Relaxed structures: MgS

In MgS, one S atom in 27 was replaced by P, As or Se. All runs used one cell of 54 atoms, in which the atoms and the lattice relaxed.

P substituting for S in MgS (Fm-3m), 1 in 27, spin-polarized, relaxed in r2SCAN:
{"group": "Fm-3m", "cell": {"a": 15.631}, "sites": [["Mg", "4a", 0, 0, 0], ["Mg", "24e", 0, 0, 0.3323], ["Mg", "32f", 0.1667, 0.1667, 0.3333], ["Mg", "48h", 0, 0.1666, 0.1666], ["P", "4b", 0, 0, 0.5], ["S", "24e", 0, 0, 0.1665], ["S", "32f", 0.1667, 0.1667, 0.1667], ["S", "48i", 0, 0.1673, 0.3327]]}

P substituting for S in MgS (Fm-3m), 1 in 27, spin-polarized, relaxed in PBE:
{"group": "Fm-3m", "cell": {"a": 15.71}, "sites": [["Mg", "4a", 0, 0, 0], ["Mg", "24e", 0, 0, 0.3325], ["Mg", "32f", 0.1667, 0.1667, 0.3333], ["Mg", "48h", 0, 0.1666, 0.1666], ["P", "4b", 0, 0, 0.5], ["S", "24e", 0, 0, 0.1665], ["S", "32f", 0.1667, 0.1667, 0.1667], ["S", "48i", 0, 0.1674, 0.3326]]}

As substituting for S in MgS (Fm-3m), 1 in 27, spin-polarized, relaxed in r2SCAN:
{"group": "Fm-3m", "cell": {"a": 15.652}, "sites": [["As", "4b", 0, 0, 0.5], ["Mg", "4a", 0, 0, 0], ["Mg", "24e", 0, 0, 0.3298], ["Mg", "32f", 0.1667, 0.1667, 0.3333], ["Mg", "48h", 0, 0.1669, 0.1669], ["S", "24e", 0, 0, 0.166], ["S", "32f", 0.1666, 0.1666, 0.1666], ["S", "48i", 0, 0.1675, 0.3325]]}

As substituting for S in MgS (Fm-3m), 1 in 27, spin-polarized, relaxed in PBE:
{"group": "Fm-3m", "cell": {"a": 15.733}, "sites": [["As", "4b", 0, 0, 0.5], ["Mg", "4a", 0, 0, 0], ["Mg", "24e", 0, 0, 0.3296], ["Mg", "32f", 0.1667, 0.1667, 0.3333], ["Mg", "48h", 0, 0.1669, 0.1669], ["S", "24e", 0, 0, 0.166], ["S", "32f", 0.1666, 0.1666, 0.1666], ["S", "48i", 0, 0.1675, 0.3325]]}

Se substituting for S in MgS (Fm-3m), 1 in 27, relaxed in r2SCAN:
{"group": "Fm-3m", "cell": {"a": 15.642}, "sites": [["Mg", "4a", 0, 0, 0], ["Mg", "24e", 0, 0, 0.3298], ["Mg", "32f", 0.1666, 0.1666, 0.3334], ["Mg", "48h", 0, 0.167, 0.167], ["S", "24e", 0, 0, 0.166], ["S", "32f", 0.1666, 0.1666, 0.1666], ["S", "48i", 0, 0.1671, 0.3329], ["Se", "4b", 0, 0, 0.5]]}

Se substituting for S in MgS (Fm-3m), 1 in 27, relaxed in PBE:
{"group": "Fm-3m", "cell": {"a": 15.723}, "sites": [["Mg", "4a", 0, 0, 0], ["Mg", "24e", 0, 0, 0.3296], ["Mg", "32f", 0.1666, 0.1666, 0.3334], ["Mg", "48h", 0, 0.1671, 0.1671], ["S", "24e", 0, 0, 0.166], ["S", "32f", 0.1666, 0.1666, 0.1666], ["S", "48i", 0, 0.1671, 0.3329], ["Se", "4b", 0, 0, 0.5]]}
